Relaxed structures: Ba4As

In Ba4As, every Ba atom was replaced by Sr or La. Each began in the structure of Ba4As, and the atoms and the lattice relaxed within its symmetry.

Ba4As (Pm-3m), relaxed in LAK (VASP):
{"group": "Pm-3m", "cell": {"a": 6.629}, "sites": [["As", "1b", 0.5, 0.5, 0.5], ["Ba", "1a", 0, 0, 0], ["Ba", "3c", 0, 0.5, 0.5]]}

Ba4As (Pm-3m), relaxed in HISS+SOC (our DFT code):
{"group": "Pm-3m", "cell": {"a": 6.587}, "sites": [["As", "1b", 0.5, 0.5, 0.5], ["Ba", "1a", 0, 0, 0], ["Ba", "3c", 0, 0.5, 0.5]]}

Ba4As (Pm-3m), relaxed in WC (SIESTA):
{"group": "Pm-3m", "cell": {"a": 6.325}, "sites": [["As", "1b", 0.5, 0.5, 0.5], ["Ba", "1a", 0, 0, 0], ["Ba", "3c", 0, 0.5, 0.5]]}

Sr4As (Pm-3m), relaxed in PBEsol (our DFT code):
{"group": "Pm-3m", "cell": {"a": 6.101}, "sites": [["As", "1b", 0.5, 0.5, 0.5], ["Sr", "1a", 0, 0, 0], ["Sr", "3c", 0, 0.5, 0.5]]}

Sr4As (Pm-3m), relaxed in LDA (Quantum ESPRESSO):
{"group": "Pm-3m", "cell": {"a": 6.012}, "sites": [["As", "1b", 0.5, 0.5, 0.5], ["Sr", "1a", 0, 0, 0], ["Sr", "3c", 0, 0.5, 0.5]]}

Sr4As (Pm-3m), relaxed in LAK (VASP):
{"group": "Pm-3m", "cell": {"a": 6.227}, "sites": [["As", "1b", 0.5, 0.5, 0.5], ["Sr", "1a", 0, 0, 0], ["Sr", "3c", 0, 0.5, 0.5]]}

Sr4As (Pm-3m), relaxed in HSE06 (our DFT code):
{"group": "Pm-3m", "cell": {"a": 6.202}, "sites": [["As", "1b", 0.5, 0.5, 0.5], ["Sr", "1a", 0, 0, 0], ["Sr", "3c", 0, 0.5, 0.5]]}

Sr4As (Pm-3m), relaxed in HISS+SOC (our DFT code):
{"group": "Pm-3m", "cell": {"a": 6.208}, "sites": [["As", "1b", 0.5, 0.5, 0.5], ["Sr", "1a", 0, 0, 0], ["Sr", "3c", 0, 0.5, 0.5]]}

Sr4As (Pm-3m), relaxed in WC (SIESTA):
{"group": "Pm-3m", "cell": {"a": 6.009}, "sites": [["As", "1b", 0.5, 0.5, 0.5], ["Sr", "1a", 0, 0, 0], ["Sr", "3c", 0, 0.5, 0.5]]}

La4As (Pm-3m), unstable to distortion according to a learned potential, relaxed in PBEsol (our DFT code):
{"group": "Pm-3m", "cell": {"a": 5.745}, "sites": [["As", "1b", 0.5, 0.5, 0.5], ["La", "1a", 0, 0, 0], ["La", "3c", 0, 0.5, 0.5]]}

La4As (Pm-3m), unstable to distortion according to a learned potential, relaxed in LDA (Quantum ESPRESSO):
{"group": "Pm-3m", "cell": {"a": 5.696}, "sites": [["As", "1b", 0.5, 0.5, 0.5], ["La", "1a", 0, 0, 0], ["La", "3c", 0, 0.5, 0.5]]}

La4As (Pm-3m), unstable to distortion according to a learned potential, relaxed in LAK (VASP):
{"group": "Pm-3m", "cell": {"a": 5.955}, "sites": [["As", "1b", 0.5, 0.5, 0.5], ["La", "1a", 0, 0, 0], ["La", "3c", 0, 0.5, 0.5]]}

La4As (Pm-3m), unstable to distortion according to a learned potential, relaxed in HSE06 (our DFT code):
{"group": "Pm-3m", "cell": {"a": 5.854}, "sites": [["As", "1b", 0.5, 0.5, 0.5], ["La", "1a", 0, 0, 0], ["La", "3c", 0, 0.5, 0.5]]}

La4As (Pm-3m), unstable to distortion according to a learned potential, relaxed in HISS+SOC (our DFT code):
{"group": "Pm-3m", "cell": {"a": 5.871}, "sites": [["As", "1b", 0.5, 0.5, 0.5], ["La", "1a", 0, 0, 0], ["La", "3c", 0, 0.5, 0.5]]}

La4As (Pm-3m), unstable to distortion according to a learned potential, relaxed in WC (SIESTA):
{"group": "Pm-3m", "cell": {"a": 5.76}, "sites": [["As", "1b", 0.5, 0.5, 0.5], ["La", "1a", 0, 0, 0], ["La", "3c", 0, 0.5, 0.5]]}

Sr4As (Pm-3m), held on the lattice of Ba4As, relaxed in r2SCAN (our DFT code):
{"group": "Pm-3m", "cell": {"a": 6.564}, "sites": [["As", "1b", 0.5, 0.5, 0.5], ["Sr", "1a", 0, 0, 0], ["Sr", "3c", 0, 0.5, 0.5]]}

Sr4As (Pm-3m), held on the lattice of Ba4As, relaxed in PBEsol (our DFT code):
{"group": "Pm-3m", "cell": {"a": 6.434}, "sites": [["As", "1b", 0.5, 0.5, 0.5], ["Sr", "1a", 0, 0, 0], ["Sr", "3c", 0, 0.5, 0.5]]}

Sr4As (Pm-3m), held on the lattice of Ba4As, relaxed in LDA (Quantum ESPRESSO):
{"group": "Pm-3m", "cell": {"a": 6.342}, "sites": [["As", "1b", 0.5, 0.5, 0.5], ["Sr", "1a", 0, 0, 0], ["Sr", "3c", 0, 0.5, 0.5]]}

Sr4As (Pm-3m), held on the lattice of Ba4As, relaxed in LAK (VASP):
{"group": "Pm-3m", "cell": {"a": 6.629}, "sites": [["As", "1b", 0.5, 0.5, 0.5], ["Sr", "1a", 0, 0, 0], ["Sr", "3c", 0, 0.5, 0.5]]}

Sr4As (Pm-3m), held on the lattice of Ba4As, relaxed in HSE06 (our DFT code):
{"group": "Pm-3m", "cell": {"a": 6.585}, "sites": [["As", "1b", 0.5, 0.5, 0.5], ["Sr", "1a", 0, 0, 0], ["Sr", "3c", 0, 0.5, 0.5]]}

Sr4As (Pm-3m), held on the lattice of Ba4As, relaxed in HISS+SOC (our DFT code):
{"group": "Pm-3m", "cell": {"a": 6.587}, "sites": [["As", "1b", 0.5, 0.5, 0.5], ["Sr", "1a", 0, 0, 0], ["Sr", "3c", 0, 0.5, 0.5]]}

Sr4As (Pm-3m), held on the lattice of Ba4As, relaxed in WC (SIESTA):
{"group": "Pm-3m", "cell": {"a": 6.325}, "sites": [["As", "1b", 0.5, 0.5, 0.5], ["Sr", "1a", 0, 0, 0], ["Sr", "3c", 0, 0.5, 0.5]]}
